Relaxed structures: V2AlC

Biaxial strain was applied to V2AlC in the (0001) plane. Positive strain is tensile. Indices refer to the conventional cell of the ordered crystal (P63/mmc). The atoms and the rest of the lattice relaxed, so that the only stress is the imposed one.

V2AlC (P63/mmc), -2% biaxial strain in the (0001) plane, relaxed in r2SCAN (VASP):
{"group": "P6_3/mmc", "cell": {"a": 2.829, "c": 13.274}, "sites": [["Al", "2c", "1/3", "2/3", 0.25], ["C", "2a", 0, 0, 0], ["V", "4f", "1/3", "2/3", 0.5868]]}

V2AlC (P63/mmc), -2% biaxial strain in the (0001) plane, relaxed in PBEsol (GPAW):
{"group": "P6_3/mmc", "cell": {"a": 2.829, "c": 13.21}, "sites": [["Al", "2c", "1/3", "2/3", 0.25], ["C", "2a", 0, 0, 0], ["V", "4f", "1/3", "2/3", 0.5861]]}

V2AlC (P63/mmc), -2% biaxial strain in the (0001) plane, relaxed in PBE (VASP):
{"group": "P6_3/mmc", "cell": {"a": 2.852, "c": 13.301}, "sites": [["Al", "2c", "1/3", "2/3", 0.25], ["C", "2a", 0, 0, 0], ["V", "4f", "1/3", "2/3", 0.5861]]}

V2AlC (P63/mmc), -1% biaxial strain in the (0001) plane, relaxed in r2SCAN (VASP):
{"group": "P6_3/mmc", "cell": {"a": 2.858, "c": 13.197}, "sites": [["Al", "2c", "1/3", "2/3", 0.25], ["C", "2a", 0, 0, 0], ["V", "4f", "1/3", "2/3", 0.5864]]}

V2AlC (P63/mmc), -1% biaxial strain in the (0001) plane, relaxed in PBEsol (GPAW):
{"group": "P6_3/mmc", "cell": {"a": 2.858, "c": 13.128}, "sites": [["Al", "2c", "1/3", "2/3", 0.25], ["C", "2a", 0, 0, 0], ["V", "4f", "1/3", "2/3", 0.5857]]}

V2AlC (P63/mmc), -1% biaxial strain in the (0001) plane, relaxed in PBE (VASP):
{"group": "P6_3/mmc", "cell": {"a": 2.881, "c": 13.219}, "sites": [["Al", "2c", "1/3", "2/3", 0.25], ["C", "2a", 0, 0, 0], ["V", "4f", "1/3", "2/3", 0.5857]]}

V2AlC (P63/mmc), +1% biaxial strain in the (0001) plane, relaxed in r2SCAN (VASP):
{"group": "P6_3/mmc", "cell": {"a": 2.916, "c": 13.035}, "sites": [["Al", "2c", "1/3", "2/3", 0.25], ["C", "2a", 0, 0, 0], ["V", "4f", "1/3", "2/3", 0.5854]]}

V2AlC (P63/mmc), +1% biaxial strain in the (0001) plane, relaxed in PBEsol (GPAW):
{"group": "P6_3/mmc", "cell": {"a": 2.916, "c": 12.961}, "sites": [["Al", "2c", "1/3", "2/3", 0.25], ["C", "2a", 0, 0, 0], ["V", "4f", "1/3", "2/3", 0.5849]]}

V2AlC (P63/mmc), +1% biaxial strain in the (0001) plane, relaxed in PBE (VASP):
{"group": "P6_3/mmc", "cell": {"a": 2.939, "c": 13.051}, "sites": [["Al", "2c", "1/3", "2/3", 0.25], ["C", "2a", 0, 0, 0], ["V", "4f", "1/3", "2/3", 0.5849]]}

V2AlC (P63/mmc), +2% biaxial strain in the (0001) plane, relaxed in r2SCAN (VASP):
{"group": "P6_3/mmc", "cell": {"a": 2.945, "c": 12.952}, "sites": [["Al", "2c", "1/3", "2/3", 0.25], ["C", "2a", 0, 0, 0], ["V", "4f", "1/3", "2/3", 0.585]]}

V2AlC (P63/mmc), +2% biaxial strain in the (0001) plane, relaxed in PBEsol (GPAW):
{"group": "P6_3/mmc", "cell": {"a": 2.945, "c": 12.875}, "sites": [["Al", "2c", "1/3", "2/3", 0.25], ["C", "2a", 0, 0, 0], ["V", "4f", "1/3", "2/3", 0.5845]]}

V2AlC (P63/mmc), +2% biaxial strain in the (0001) plane, relaxed in PBE (VASP):
{"group": "P6_3/mmc", "cell": {"a": 2.968, "c": 12.966}, "sites": [["Al", "2c", "1/3", "2/3", 0.25], ["C", "2a", 0, 0, 0], ["V", "4f", "1/3", "2/3", 0.5844]]}

V2AlC (P63/mmc), +2% biaxial strain in the (0001) plane, other dimensions held, relaxed in r2SCAN (VASP):
{"group": "P6_3/mmc", "cell": {"a": 2.945, "c": 13.118}, "sites": [["Al", "2c", "1/3", "2/3", 0.25], ["C", "2a", 0, 0, 0], ["V", "4f", "1/3", "2/3", 0.5844]]}

V2AlC (P63/mmc), +2% biaxial strain in the (0001) plane, other dimensions held, relaxed in PBEsol (GPAW):
{"group": "P6_3/mmc", "cell": {"a": 2.945, "c": 13.045}, "sites": [["Al", "2c", "1/3", "2/3", 0.25], ["C", "2a", 0, 0, 0], ["V", "4f", "1/3", "2/3", 0.584]]}

V2AlC (P63/mmc), +2% biaxial strain in the (0001) plane, other dimensions held, relaxed in PBE (VASP):
{"group": "P6_3/mmc", "cell": {"a": 2.968, "c": 13.136}, "sites": [["Al", "2c", "1/3", "2/3", 0.25], ["C", "2a", 0, 0, 0], ["V", "4f", "1/3", "2/3", 0.5839]]}
